Relaxed structures: Cd7S4Se3

In Cd7S4Se3, one Cd atom in 14 (site 3 of 3) was replaced by Zn or Ga. All runs used one cell of 28 atoms, in which the atoms and the lattice relaxed.

Cd7S4Se3 (R3), relaxed in r2SCAN (VASP):
{"group": "R3", "cell": {"a": 10.404, "c": 9.635}, "sites": [["Cd", "3a", 0, 0, 0.5616], ["Cd", "9b", 0.0515, 0.819, 0.2378], ["Cd", "9b", 0.1372, 0.4278, 0.575], ["S", "3a", 0, 0, 0.0748], ["S", "9b", 0.1438, 0.43, 0.0704], ["Se", "9b", 0.0487, 0.809, 0.738]]}

Cd7S4Se3 (R3), relaxed in PBEsol (VASP):
{"group": "R3", "cell": {"a": 10.302, "c": 9.543}, "sites": [["Cd", "3a", 0, 0, 0.5618], ["Cd", "9b", 0.0516, 0.8197, 0.2378], ["Cd", "9b", 0.1366, 0.4277, 0.575], ["S", "3a", 0, 0, 0.0742], ["S", "9b", 0.1441, 0.4306, 0.0706], ["Se", "9b", 0.0497, 0.8089, 0.7379]]}

Cd7S4Se3 (R3), relaxed in SG4 (VASP):
{"group": "R3", "cell": {"a": 10.282, "c": 9.522}, "sites": [["Cd", "3a", 0, 0, 0.5617], ["Cd", "9b", 0.0516, 0.8197, 0.2377], ["Cd", "9b", 0.1366, 0.4276, 0.5751], ["S", "3a", 0, 0, 0.074], ["S", "9b", 0.1439, 0.43, 0.0707], ["Se", "9b", 0.0481, 0.8084, 0.738]]}

Zn substituting for Cd (site 3 of 3) in Cd7S4Se3 (R3), 1 in 14, relaxed in r2SCAN (VASP) (doubtful: the result may have an error that comes from the set-up or the analysis):
28
Lattice="5.2029 -3.0331 6.4062 -5.2457 -3.0218 6.4462 0.0311 -5.9648 -6.3839" pbc="T T T"
S -0.153 -6.109 -5.557
Cd 0.016 -5.966 -0.984
Se -2.381 -6.7 0.604
Se 1.493 -7.748 0.668
Se 0.69 -3.922 0.737
Cd 1.519 -1.595 2.235
Cd -4.577 -6.946 2.305
Cd 2.255 -5.616 2.339
Cd 2.989 -9.474 2.377
Cd -0.82 -8.093 2.357
Cd -1.491 -4.235 2.357
Se 2.969 -3.34 3.849
Se 0.674 -9.71 3.87
S -3.055 -8.46 3.935
S 3.763 -7.165 3.926
S -0.028 -5.919 3.932
S -0.777 -2.101 3.953
Se -3.663 -4.472 4.071
Cd 1.452 -7.678 5.505
Cd -2.186 -6.496 5.524
Cd 4.425 -5.146 5.543
Cd 0.74 -3.945 5.511
Zn -2.455 -2.785 5.509
Cd -1.434 -10.3 5.628
S 2.163 -5.733 7.09
S -1.545 -4.403 7.068
S -0.782 -8.213 7.164
Cd 0 -6.053 8.662

Zn substituting for Cd (site 3 of 3) in Cd7S4Se3 (R3), 1 in 14, relaxed in PBEsol (VASP) (doubtful: the result may have an error that comes from the set-up or the analysis):
28
Lattice="5.1424 -3.0033 6.3365 -5.1979 -3.0022 6.3821 0.0287 -5.9201 -6.3194" pbc="T T T"
S -0.149 -6.079 -5.507
Cd 0.011 -5.924 -0.974
Se -2.371 -6.661 0.603
Se 1.471 -7.707 0.662
Se 0.68 -3.912 0.728
Cd 1.5 -1.577 2.212
Cd 2.953 -9.403 2.347
Cd -0.817 -8.029 2.335
Cd -4.538 -6.894 2.286
Cd 2.226 -5.571 2.314
Cd -1.483 -4.2 2.335
Se 0.673 -9.629 3.837
Se 2.936 -3.29 3.802
S -3.024 -8.387 3.904
S 3.727 -7.086 3.878
S -0.032 -5.864 3.886
S -0.762 -2.074 3.914
Se -3.637 -4.426 4.031
Cd 1.417 -7.61 5.447
Cd 0.716 -3.91 5.449
Cd -2.169 -6.446 5.466
Cd 4.365 -5.103 5.484
Zn -2.457 -2.756 5.455
Cd -1.447 -10.207 5.561
S 2.134 -5.697 7.011
S -1.537 -4.39 6.996
S -0.787 -8.163 7.088
Cd -0.016 -6.007 8.561

Zn substituting for Cd (site 3 of 3) in Cd7S4Se3 (R3), 1 in 14, relaxed in SG4 (VASP):
28
Lattice="5.1343 -2.9899 6.3242 -5.1772 -2.9873 6.3602 0.0237 -5.9027 -6.3073" pbc="T T T"
S -0.133 -6.032 -5.515
Cd 0 -5.907 -0.972
Se -2.353 -6.614 0.602
Se 1.463 -7.672 0.662
Se 0.688 -3.882 0.721
Cd 1.488 -1.567 2.21
Cd 2.962 -9.366 2.327
Cd -0.807 -8.027 2.33
Cd -4.515 -6.853 2.288
Cd 2.223 -5.553 2.31
Cd -1.481 -4.203 2.315
Se 0.698 -9.629 3.838
Se 2.926 -3.288 3.796
S -3.002 -8.375 3.89
S 3.719 -7.076 3.873
S -0.029 -5.859 3.871
S -0.756 -2.076 3.893
Se -3.627 -4.432 4.009
Cd 1.422 -7.579 5.43
Cd 0.706 -3.896 5.434
Zn -2.476 -2.726 5.427
Cd -1.436 -10.161 5.538
Cd -2.159 -6.418 5.453
Cd 4.351 -5.077 5.475
S 2.138 -5.657 6.996
S -1.526 -4.343 6.975
S -0.774 -8.116 7.067
Cd -0.012 -5.974 8.534

Ga substituting for Cd (site 3 of 3) in Cd7S4Se3 (R3), 1 in 14, relaxed in r2SCAN (VASP):
28
Lattice="5.1873 -2.9892 6.3918 -5.2426 -2.9995 6.4318 0.0187 -5.9686 -6.4023" pbc="T T T"
S -0.05 -6.009 -5.646
Cd 0.014 -5.953 -0.993
Se -2.343 -6.539 0.633
Se 1.461 -7.696 0.695
Se 0.696 -3.836 0.719
Cd 1.534 -1.58 2.203
Cd 3.028 -9.41 2.279
Cd -4.57 -6.906 2.308
Cd 2.249 -5.589 2.321
Cd -1.491 -4.254 2.32
Cd -0.789 -8.126 2.359
Se 2.928 -3.365 3.847
Se 0.77 -9.884 3.945
S -3.013 -8.536 3.919
S 3.737 -7.222 3.895
S -0.035 -6 3.914
Se -3.687 -4.602 4.008
S -0.866 -2.154 3.983
Ga -2.725 -2.61 5.427
Cd 1.449 -7.623 5.485
Cd -2.191 -6.457 5.51
Cd 4.377 -5.101 5.521
Cd 0.704 -3.915 5.48
Cd -1.488 -10.214 5.569
S -1.593 -4.173 6.99
S -0.791 -8.083 7.123
S 2.157 -5.583 7.072
Cd -0.022 -5.995 8.624

Ga substituting for Cd (site 3 of 3) in Cd7S4Se3 (R3), 1 in 14, relaxed in PBEsol (VASP):
28
Lattice="5.1369 -2.9617 6.3343 -5.1608 -2.9691 6.3501 0.0055 -5.922 -6.338" pbc="T T T"
S 0.028 -5.943 -5.652
Cd 0.012 -5.922 -0.98
Se -2.298 -6.457 0.624
Se 1.467 -7.647 0.696
Se 0.691 -3.805 0.712
Cd 3.039 -9.337 2.244
Cd 1.5 -1.581 2.208
Cd -0.785 -8.056 2.318
Cd -4.498 -6.836 2.272
Cd 2.23 -5.546 2.301
Cd -1.471 -4.199 2.303
S 3.704 -7.181 3.839
Se 2.9 -3.342 3.816
Se 0.781 -9.804 3.903
S -2.964 -8.463 3.868
S -0.021 -5.956 3.865
Se -3.637 -4.579 3.942
S -0.865 -2.132 3.948
Cd 1.441 -7.543 5.424
Cd -2.145 -6.393 5.447
Cd 0.681 -3.877 5.421
Ga -2.785 -2.578 5.404
Cd -1.451 -10.111 5.493
Cd 4.331 -5.071 5.463
S -1.554 -4.137 6.922
S -0.752 -8.006 7.039
S 2.16 -5.515 6.996
Cd -0.009 -5.926 8.522

Ga substituting for Cd (site 3 of 3) in Cd7S4Se3 (R3), 1 in 14, relaxed in SG4 (VASP):
28
Lattice="5.1272 -2.958 6.324 -5.1314 -2.9604 6.3263 0.0001 -5.9143 -6.3232" pbc="T T T"
S 0.09 -5.912 -5.688
Cd 0.007 -5.923 -0.979
Se -2.261 -6.434 0.619
Se 1.481 -7.646 0.698
Se 0.704 -3.797 0.702
Cd 3.043 -9.33 2.242
Cd 1.461 -1.589 2.238
Cd -0.773 -8.056 2.313
Cd -4.464 -6.808 2.26
Cd 2.231 -5.538 2.294
Cd -1.46 -4.191 2.292
S 3.698 -7.187 3.82
S -0.015 -5.949 3.846
Se 2.895 -3.342 3.814
Se 0.793 -9.791 3.896
S -2.948 -8.449 3.853
Se -3.623 -4.572 3.92
S -0.868 -2.132 3.937
Cd 1.459 -7.528 5.407
Cd -2.128 -6.375 5.43
Cd 4.33 -5.07 5.443
Cd 0.666 -3.867 5.402
Ga -2.847 -2.583 5.442
Cd -1.441 -10.08 5.467
S -1.54 -4.126 6.912
S -0.723 -7.989 7.018
S 2.177 -5.494 6.977
Cd -0.002 -5.903 8.492
